Crystal record: CsAg2In2As3 (P-4m2)

The starting structure is that of CsCd4As3 (P4/mmm), with Cd replaced by equal parts of Ag and In in one ordered arrangement.

Method
The geometry is from PBEsol (VASP, 450 eV cutoff) under symmetry constraints. Values from the machine-learned potential SevenNet-0 follow a separate relaxation.

Computing times, on virtual CPUs of a shared server
Method | k-points | One run
PBEsol (VASP) | 6×6×3 | not given
SCAN (VASP) | 6×6×3 | not given
HSE06 (PySCF) | 3×3×1 | 16 min on 1 CPU
SevenNet-0 | n/a | under 1 s on 1 CPU
One run is the wall time to compute the 8-atom cell from scratch, at fixed geometry with those k-points, plus any analysis of its bands, orbitals and charges, which differs between methods.

Properties
Formation energy (eV/atom): PBEsol gives −0.145, SevenNet-0 gives −0.188
Volume per atom (Å³): PBEsol gives 26.13, SevenNet-0 gives 28.12
Highest TO phonon at Γ (cm⁻¹): PBEsol gives 189, SevenNet-0 gives 166

It has no band gap in PBEsol.

Stability
At 0 K, PBEsol finds it unstable, with imaginary vibration at the zone centre (down to 82i cm⁻¹).

Structure
The crystal is tetragonal (P-4m2). Its primitive cell in POSCAR format:
CsAg2In2As3
1.0
-4.4139 0 0
0 -4.4139 0
0 0 10.7283
As Ag In Cs
3 2 2 1
Direct
0.5 0.5 0.6931
0.5 0.5 0.3069
0 0 0
0.5 0 0.8171
0 0.5 0.1829
0 0.5 0.8438
0.5 0 0.1562
0 0 0.5